Crystal record: Bi2Sb2S3Se3 (Pmc21)

The starting structure is that of Sb2Se3 (Pnma), with half of the Se replaced by S and half of the Sb replaced by Bi in one ordered arrangement.

The geometry is from r2SCAN+D3(BJ) (our DFT code, 500 eV cutoff) under symmetry constraints. Single-point runs followed with the hybrid HSE06+D3(BJ) (our DFT code). Values from rVV10 (our DFT code) follow a separate relaxation.

Computing times, on virtual CPUs of a shared Intel Xeon server
Method | k-points | One run
r2SCAN+D3(BJ) (our DFT code) | 5×2×2 | 76 s on 2 CPUs
rVV10 (our DFT code) | 5×2×2 | 93 s on 2 CPUs
mBEEF (VASP) | 5×2×2 | not given
r2SCAN+D3(BJ)+SOC (our DFT code) | 5×2×2 | 96 s on 6 CPUs
HISS (our DFT code) | 4×2×2 | 2.6 min on 4 CPUs
HSE06+D3(BJ) (our DFT code) | 4×2×2 | 3.1 min on 4 CPUs
One run is the wall time to compute the 20-atom cell from scratch, at fixed geometry with those k-points, plus any analysis of its bands, orbitals and charges, which differs between methods. Semilocal runs correct the energies, forces and stresses of HISS (our DFT code) and HSE06+D3(BJ) (our DFT code) for a coarse k-mesh, and a single run's time leaves them out.

Spin-orbit coupling is left out of the properties listed below, though the crystal holds Bi and Sb. The formation energy's elemental references include the S8 molecule. The HSE06+D3(BJ) k-mesh is coarse, which can put its gap about 0.05 eV off.

{"space_group": "Pmc21 (No. 26)", "abc_angstrom": [3.985, 11.349, 11.668], "angles": [90, 90, 90], "sites": [["S", "2a", 0, 0.0491, 0.7065], ["S", "2b", 0.5, 0.4401, 0.2918], ["S", "2b", 0.5, 0.1937, 0.1248], ["Se", "2b", 0.5, 0.1069, 0.444], ["Se", "2a", 0, 0.6309, 0.0592], ["Se", "2a", 0, 0.6969, 0.3717], ["Sb", "2b", 0.5, 0.1969, 0.6495], ["Sb", "2a", 0, 0.0849, 0.0294], ["Bi", "2a", 0, 0.2833, 0.3423], ["Bi", "2b", 0.5, 0.5736, 0.4809]]}

Property | r2SCAN+D3(BJ) | HSE06+D3(BJ) | rVV10
Band gap (eV) | 1.24 | 1.53 | 0.90
Formation energy (eV/atom) | −0.393 | n/a | −0.363
Volume per atom (Å³) | 26.39 | n/a | 27.45
Harmonic-mean electron mass (m_e) | 0.428 | 0.400 | 0.391

In r2SCAN+D3(BJ) the gap is nearly direct; the valence edge is mainly Se p and S p.

At 0 K, rVV10 finds no imaginary vibration at the zone centre.